CuCrF4 (I41md)

The starting structure is that of LiVF4 (I41md), with V replaced by Cr, and Li replaced by Cu.

Method
VASP relaxed the atoms and the lattice in PBE+U, with PBE PAW potentials (F, Cr_pv, Cu), a 520 eV cutoff, Gaussian smearing of 0.05 eV, U = 3.7 eV on Cr d and 5×5×5 k-points along the computed cell's own vectors. r2SCAN was run once at that geometry, with no U, from the same starting spins. Its potential for Cr has the 3p shell in the core. The spins are collinear and spin–orbit coupling is left out, so no moment has an orbital part. An atom's moment is the part within a sphere round it, so the atoms' moments needn't add up to the cell's. In a test, such moments on V to Ni lay typically 0.2 to 0.4 μB from measured ordered moments. In a test, a search of spin orders like the one below ended with antiparallel spins for three in four known antiferromagnets, and with parallel ones for seven in eight ferromagnets.

Computing times, on virtual CPUs of a shared Intel Xeon server
Method | k-points | Work | Runs | Total CPU time
PBE+U (VASP) | 5×5×5 | 1 cell of 12 atoms, relaxed | 6 | 9.5 h
r2SCAN (VASP) | 5×5×5 | 1 cell of 12 atoms, fixed geometry | 1 | 45 min
A total includes any relaxation, mostly from another method's geometry, and further runs for band edges, spin states, other properties or references, whose cells and meshes can differ.

The PBE+U formation energy is against the pure elements, each relaxed by the same method but with no U on Cr. It includes the fitted corrections of Wang et al. (2021) that the Materials Project uses: −0.462 eV for each F and −1.999 eV for each Cr. In a test on known compounds, such values lay typically 0.05 eV per atom from measured enthalpies, and over 0.18 in one case of ten. It doesn't show whether the crystal is stable against other compounds.

Results
Net spin moment of the 12-atom cell: PBE+U gives 6.00 μB, r2SCAN gives 6.00 μB
Formation energy: PBE+U gives −2.389 eV/atom
Volume: PBE+U gives 12.54 Å³ per atom

In PBE+U the state given has parallel spins, and a gap at the computed k-points. Its spins started with sizes of 4 μB on Cr and 1 μB on Cu. The crystal was first relaxed from a start with parallel spins, and two other patterns of signs were then tried at that geometry. The first state is the one given. The nearest other had antiparallel spins that cancel, and lay 13 meV per atom of Cr above it. An order that wasn't tried may lie lower. The relaxation kept the symmetry of the atoms and their starting spins. Any distortions of under 0.02 Å were then averaged out.

Structure
The crystal is tetragonal (I41md). Its 12-atom cell in fractional coordinates:
a, b, c = 5.804, 5.804, 5.804 Å; α, β, γ = 109.64°, 109.64°, 109.13°
F 0.7766 0.9761 0.1995
F 0.7766 0.5771 0.8005
F 0.2192 0.0147 0.7954
F 0.1738 0.4692 0.7046
F 0.7261 0.0266 0.6995
F 0.3271 0.0266 0.3005
F 0.7647 0.4692 0.2954
F 0.2192 0.4238 0.2046
Cr 0.7603 0.2603 0.5
Cr 0.0103 0.0103 0
Cu 0.2474 0.7474 0.5
Cu 0.4974 0.4974 0

Spin moments in μB, in the same order of atoms:
PBE+U: −0.02 −0.02 −0.02 −0.02 −0.02 −0.02 −0.02 −0.02 3.21 3.21 −0.24 −0.24
r2SCAN: 0.00 0.00 −0.01 −0.01 0.00 0.00 −0.01 −0.01 3.19 3.19 −0.26 −0.26